Relaxed structures: Ca4Y3ScTe8

In Ca4Y3ScTe8, one Y atom in 6 was replaced by Zr, La or Ta. All runs used one cell of 32 atoms, in which the atoms and the lattice relaxed.

Ca4Y3ScTe8 (R-3m), relaxed in r2SCAN:
{"group": "R-3m", "cell": {"a": 8.737, "c": 21.831}, "sites": [["Ca", "3a", 0, 0, 0], ["Ca", "9e", 0, 0.5, 0], ["Sc", "3b", 0, 0, 0.5], ["Te", "6c", 0, 0, 0.2487], ["Te", "18h", 0.0064, 0.5032, 0.2471], ["Y", "9d", 0, 0.5, 0.5]]}

Ca4Y3ScTe8 (R-3m), relaxed in PBEsol:
{"group": "R-3m", "cell": {"a": 8.603, "c": 21.563}, "sites": [["Ca", "3a", 0, 0, 0], ["Ca", "9e", 0, 0.5, 0], ["Sc", "3b", 0, 0, 0.5], ["Te", "6c", 0, 0, 0.2489], ["Te", "18h", 0.0072, 0.5036, 0.2471], ["Y", "9d", 0, 0.5, 0.5]]}

Ca4Y3ScTe8 (R-3m), relaxed in HSE06:
{"group": "R-3m", "cell": {"a": 8.698, "c": 21.819}, "sites": [["Ca", "3a", 0, 0, 0], ["Ca", "9e", 0, 0.5, 0], ["Sc", "3b", 0, 0, 0.5], ["Te", "6c", 0, 0, 0.2485], ["Te", "18h", 0.0072, 0.5036, 0.2468], ["Y", "9d", 0, 0.5, 0.5]]}

Zr substituting for Y in Ca4Y3ScTe8 (R-3m), 1 in 6, relaxed in r2SCAN:
32
Lattice="-4.3397 7.5242 -0.0063 4.3576 7.5346 -0.0173 0.0124 -4.9967 -14.5589" pbc="T T T"
Ca 4.322 2.52 -14.557
Ca 2.162 6.27 -14.557
Ca 0.127 2.586 -14.498
Ca -2.124 6.317 -14.545
Te -2.083 1.286 -12.876
Te 0.011 -2.436 -12.679
Te -0.009 5.13 -12.592
Te 2.222 1.188 -12.549
Y 2.214 3.808 -10.953
Zr 0.41 7.734 -10.96
Sc -0.349 0.04 -10.93
Y -2.253 3.568 -10.931
Te -2.125 6.344 -9.379
Te 0.022 2.474 -9.183
Te 2.165 6.275 -9.115
Te -0.031 10.006 -9.116
Ca -4.254 5.057 -7.396
Ca -0.07 5.043 -7.313
Ca -2.175 8.708 -7.326
Ca 2.18 8.792 -7.333
Te 2.24 3.753 -5.481
Te -0.006 -0.002 -5.431
Te -2.219 3.733 -5.389
Te 0.015 7.585 -5.415
Y 0.069 2.541 -3.657
Y 2.173 6.241 -3.668
Sc -0.04 10.049 -3.669
Y -2.152 6.286 -3.645
Te 2.159 8.823 -1.951
Te -2.104 8.804 -1.862
Te 0.019 12.501 -1.912
Te 0.01 5.033 -1.831

Zr substituting for Y in Ca4Y3ScTe8 (R-3m), 1 in 6, relaxed in PBEsol:
32
Lattice="-4.2713 7.4052 -0.0035 4.2954 7.4191 -0.0088 0.0009 -4.9295 -14.358" pbc="T T T"
Ca -2.099 6.207 -14.357
Ca 0.124 2.537 -14.28
Ca 4.233 2.469 -14.341
Ca 2.119 6.147 -14.349
Te -2.065 1.239 -12.674
Te 0.014 -2.399 -12.513
Te -0.027 5.047 -12.406
Te 2.167 1.133 -12.345
Sc -0.288 0.017 -10.774
Y -2.221 3.528 -10.776
Y 2.186 3.747 -10.799
Zr 0.341 7.585 -10.796
Te -2.079 6.266 -9.283
Te 0.022 2.427 -9.06
Te 2.128 6.181 -8.987
Te -0.033 9.84 -8.978
Ca -4.178 4.982 -7.304
Ca -2.138 1.241 -7.215
Ca -0.075 4.955 -7.201
Ca -2.151 8.569 -7.208
Te -0.018 -0.007 -5.353
Te 2.22 3.697 -5.422
Te -2.198 3.663 -5.304
Te 0.022 7.473 -5.341
Y 0.085 2.508 -3.604
Y 2.132 6.13 -3.606
Y -2.114 6.19 -3.598
Sc -0.057 9.886 -3.605
Te 2.124 8.687 -1.928
Te 0.029 12.303 -1.877
Te -0.003 4.958 -1.785
Te -2.069 8.652 -1.813

Zr substituting for Y in Ca4Y3ScTe8 (R-3m), 1 in 6, relaxed in HSE06:
32
Lattice="-4.3177 7.4892 -0.0076 4.3416 7.5031 -0.0211 0.0145 -4.9697 -14.5496" pbc="T T T"
Ca 4.3 2.512 -14.547
Ca 0.152 2.587 -14.483
Ca 2.15 6.244 -14.541
Ca -2.103 6.301 -14.547
Te -2.057 1.292 -12.885
Te 0.02 -2.417 -12.667
Te -0.014 5.119 -12.565
Te 2.221 1.177 -12.519
Y 2.215 3.804 -10.958
Zr 0.448 7.715 -10.959
Sc -0.382 0.043 -10.922
Y -2.253 3.531 -10.921
Te -2.102 6.325 -9.407
Te 0.033 2.468 -9.188
Te 2.15 6.245 -9.104
Te -0.037 9.955 -9.113
Ca -4.215 5.042 -7.412
Ca -0.083 5.024 -7.304
Ca -2.167 8.655 -7.319
Ca 2.179 8.761 -7.335
Te 2.243 3.739 -5.484
Te -0.013 -0.003 -5.421
Te -2.215 3.711 -5.374
Te 0.025 7.561 -5.408
Y 0.084 2.536 -3.66
Y 2.162 6.207 -3.666
Sc -0.046 10.005 -3.67
Y -2.135 6.263 -3.65
Te 2.153 8.792 -1.969
Te -2.084 8.764 -1.865
Te 0.03 12.442 -1.926
Te 0.006 5.011 -1.832

La substituting for Y in Ca4Y3ScTe8 (R-3m), 1 in 6, relaxed in r2SCAN:
{"group": "C2/m", "cell": {"a": 15.193, "b": 8.773, "c": 15.463, "beta": 109.13}, "sites": [["Ca", "4i", 0.2481, 0, 0.7445], ["Ca", "4i", 0.2497, 0, 0.2499], ["Ca", "8j", 0.0001, 0.2497, 0.25], ["La", "2a", 0, 0, 0], ["Sc", "2b", 0, 0.5, 0], ["Sc", "2c", 0, 0, 0.5], ["Te", "4i", 0.1233, 0.5, 0.8795], ["Te", "4i", 0.1234, 0, 0.3797], ["Te", "4i", 0.1251, 0.5, 0.378], ["Te", "4i", 0.1293, 0, 0.8732], ["Te", "8j", 0.1212, 0.2466, 0.6196], ["Te", "8j", 0.1256, 0.2621, 0.1244], ["Y", "2d", 0, 0.5, 0.5], ["Y", "4e", 0.25, 0.25, 0], ["Y", "4f", 0.25, 0.25, 0.5]]}

La substituting for Y in Ca4Y3ScTe8 (R-3m), 1 in 6, relaxed in PBEsol:
{"group": "C2/m", "cell": {"a": 14.956, "b": 8.637, "c": 15.263, "beta": 109.08}, "sites": [["Ca", "4i", 0.248, 0, 0.744], ["Ca", "4i", 0.2497, 0, 0.2499], ["Ca", "8j", 0.0001, 0.2497, 0.2499], ["La", "2a", 0, 0, 0], ["Sc", "2b", 0, 0.5, 0], ["Sc", "2c", 0, 0, 0.5], ["Te", "4i", 0.1229, 0.5, 0.8794], ["Te", "4i", 0.123, 0, 0.3797], ["Te", "4i", 0.1249, 0.5, 0.3777], ["Te", "4i", 0.1294, 0, 0.873], ["Te", "8j", 0.1209, 0.2462, 0.6196], ["Te", "8j", 0.1254, 0.2629, 0.1243], ["Y", "2d", 0, 0.5, 0.5], ["Y", "4e", 0.25, 0.25, 0], ["Y", "4f", 0.25, 0.25, 0.5]]}

La substituting for Y in Ca4Y3ScTe8 (R-3m), 1 in 6, relaxed in HSE06:
{"group": "C2/m", "cell": {"a": 15.12, "b": 8.733, "c": 15.446, "beta": 109.06}, "sites": [["Ca", "4i", 0.2481, 0, 0.7443], ["Ca", "4i", 0.2493, 0, 0.2497], ["Ca", "8j", 0.0002, 0.2492, 0.2498], ["La", "2a", 0, 0, 0], ["Sc", "2b", 0, 0.5, 0], ["Sc", "2c", 0, 0, 0.5], ["Te", "4i", 0.1231, 0.5, 0.88], ["Te", "4i", 0.1232, 0, 0.3803], ["Te", "4i", 0.125, 0.5, 0.3782], ["Te", "4i", 0.1297, 0, 0.8734], ["Te", "8j", 0.1208, 0.2462, 0.6192], ["Te", "8j", 0.1254, 0.2632, 0.1238], ["Y", "2d", 0, 0.5, 0.5], ["Y", "4e", 0.25, 0.25, 0], ["Y", "4f", 0.25, 0.25, 0.5]]}

Ta substituting for Y in Ca4Y3ScTe8 (R-3m), 1 in 6, relaxed in r2SCAN:
32
Lattice="-4.3258 7.5025 -0.0078 4.3098 7.4932 0.0167 -0.0359 -5.007 -14.6098" pbc="T T T"
Ca -4.326 2.473 -14.595
Ca 2.04 6.176 -14.571
Ca -0.162 2.563 -14.465
Te 2.077 1.207 -12.901
Te -0.029 -2.439 -12.703
Te -2.295 1.066 -12.604
Te -0.079 5.118 -12.511
Sc 0.319 0.058 -10.957
Y 2.267 3.465 -10.95
Y -2.344 3.564 -10.966
Ta -0.384 7.993 -10.966
Te 2.072 6.347 -9.421
Te -2.031 6.285 -9.299
Te -0.044 2.437 -9.194
Te -0.025 9.963 -9.001
Ca -0.05 -2.39 -7.468
Ca 0.065 5.013 -7.32
Ca -2.196 8.692 -7.324
Ca 2.157 8.652 -7.287
Te -2.235 3.735 -5.501
Te -0.008 -0.02 -5.415
Te 2.212 3.708 -5.422
Te -0.026 7.535 -5.405
Y -0.061 2.545 -3.657
Y -2.158 6.188 -3.657
Sc 0.017 10.006 -3.657
Y 2.108 6.212 -3.631
Te 2.075 8.733 -1.858
Te -2.145 8.754 -1.936
Te -0.027 12.436 -1.883
Te -0.033 5.003 -1.778
Ca -2.133 11.173 -0.008

Ta substituting for Y in Ca4Y3ScTe8 (R-3m), 1 in 6, relaxed in PBEsol:
32
Lattice="-4.258 7.3839 -0.0027 4.2444 7.3761 0.0095 -0.0158 -4.9264 -14.3992" pbc="T T T"
Ca -4.216 2.439 -14.371
Ca 2.032 6.065 -14.382
Ca -0.124 2.551 -14.227
Te 2.088 1.182 -12.691
Te -0.013 -2.395 -12.526
Te -2.199 1.022 -12.419
Te -0.053 5.102 -12.273
Sc 0.277 0.046 -10.801
Y -2.298 3.5 -10.804
Y 2.227 3.456 -10.799
Ta -0.275 7.809 -10.808
Te 1.995 6.284 -9.354
Te -1.981 6.171 -9.179
Te -0.031 2.396 -9.064
Te -0.034 9.798 -8.877
Ca -0.059 -2.333 -7.391
Ca 0.071 4.925 -7.199
Ca -2.173 8.539 -7.216
Ca 2.131 8.518 -7.195
Te 2.204 3.635 -5.357
Te -2.218 3.678 -5.442
Te -0.01 -0.02 -5.329
Te -0.023 7.429 -5.334
Y -0.063 2.529 -3.605
Y -2.111 6.08 -3.603
Y 2.069 6.099 -3.59
Sc 0.038 9.852 -3.599
Te -2.097 8.62 -1.915
Te -0.023 12.244 -1.853
Te 2.054 8.578 -1.833
Te -0.024 4.942 -1.723
Ca -2.093 10.994 -0.001

Ta substituting for Y in Ca4Y3ScTe8 (R-3m), 1 in 6, relaxed in HSE06:
32
Lattice="-4.305 7.4743 -0.0183 4.2815 7.4606 0.0062 -0.0331 -4.9663 -14.616" pbc="T T T"
Ca 2.017 6.17 -14.598
Ca -0.183 2.59 -14.478
Te 2.072 1.249 -12.947
Te -0.029 -2.4 -12.696
Te -2.295 1.068 -12.614
Te -0.092 5.142 -12.493
Sc 0.416 0.085 -10.967
Y -2.35 3.549 -10.985
Y 2.251 3.456 -10.96
Ta -0.436 7.954 -10.993
Te 2.058 6.342 -9.463
Te -2.003 6.244 -9.297
Te -0.054 2.439 -9.211
Te -0.036 9.914 -9.024
Ca -0.063 -2.368 -7.481
Ca 0.086 5.001 -7.314
Ca 2.143 8.612 -7.298
Ca -2.197 8.656 -7.342
Te -2.233 3.728 -5.52
Te -0.007 -0.017 -5.405
Te 2.21 3.685 -5.419
Te -0.036 7.521 -5.41
Y -0.077 2.553 -3.666
Y -2.144 6.156 -3.667
Sc 0.031 9.979 -3.674
Y 2.083 6.186 -3.646
Te -2.131 8.736 -1.975
Te 2.052 8.698 -1.877
Te -0.039 12.39 -1.91
Te -0.036 4.991 -1.779
Ca -4.251 7.468 -0.02
Ca -2.126 11.132 -0.019
